Relaxed structures: Bi3SbTe6

In Bi3SbTe6, one Bi atom in 9 (site 1 of 3) was replaced by Zr or Pb. All runs used one cell of 30 atoms, in which the atoms and the lattice relaxed.

Zr substituting for Bi (site 1 of 3) in Bi3SbTe6 (Cm), 1 in 9, relaxed in PBE+D3(BJ) (VASP):
30
Lattice="0.031 7.5712 0.0069 6.5104 -3.7588 -0.0138 2.202 -1.2713 -19.9052" pbc="T T T"
Sb 6.536 -3.769 -17.909
Sb 4.366 0.009 -17.908
Sb 2.213 3.778 -17.895
Te 2.211 1.253 -16.258
Te 6.568 1.27 -16.286
Te 4.405 5.043 -16.28
Te 2.196 -1.268 -13.771
Te 6.545 -1.249 -13.775
Te 4.387 2.527 -13.771
Bi 6.535 -3.773 -12.022
Bi 4.37 0.007 -12.013
Bi 2.216 3.78 -12.009
Te 4.363 -2.515 -10.009
Te 2.2 1.26 -10.005
Te 6.551 1.273 -10.009
Bi 2.181 -1.258 -7.965
Bi 6.529 -1.24 -7.956
Bi 4.37 2.535 -7.965
Te 4.352 0.017 -6.224
Te 2.21 3.789 -6.227
Te 6.556 3.799 -6.234
Te 4.503 -2.408 -3.543
Te 6.528 1.099 -3.543
Te 2.022 1.363 -3.513
Bi 4.375 2.546 -1.951
Bi 2.204 6.304 -1.944
Zr 6.51 -1.229 -1.795
Te 4.456 -0.043 -0.022
Te 0.006 0.146 -0.014
Te 2.067 3.716 -0.014

Pb substituting for Bi (site 1 of 3) in Bi3SbTe6 (Cm), 1 in 9, relaxed in PBE+D3(BJ) (VASP):
30
Lattice="0.0454 7.5449 -0.0059 6.466 -3.7331 0.0119 2.1281 -1.2286 -20.2142" pbc="T T T"
Te 6.435 -1.192 -20.091
Te 4.35 2.569 -20.083
Te 2.181 6.279 -20.089
Sb 4.296 0.043 -18.19
Sb 2.155 3.812 -18.204
Sb 6.473 3.825 -18.198
Te 2.131 1.293 -16.49
Te 6.454 1.324 -16.509
Te 4.311 5.079 -16.515
Te 2.158 -1.246 -13.94
Te 6.496 -1.227 -13.949
Te 4.344 2.54 -13.94
Bi 4.318 0.031 -12.18
Bi 2.18 3.795 -12.183
Bi 6.501 3.812 -12.178
Te 2.158 1.278 -10.133
Te 6.482 1.315 -10.126
Te 4.334 5.059 -10.132
Bi 6.457 -1.204 -8.07
Bi 4.317 2.557 -8.075
Bi 2.175 6.313 -8.081
Te 6.429 -3.705 -6.314
Te 4.287 0.049 -6.298
Te 2.143 3.803 -6.326
Te 2.226 1.239 -3.747
Te 6.515 1.322 -3.74
Te 4.344 5.027 -3.746
Bi 4.352 2.543 -1.996
Bi 2.205 6.29 -2.002
Pb 6.479 -1.217 -1.945
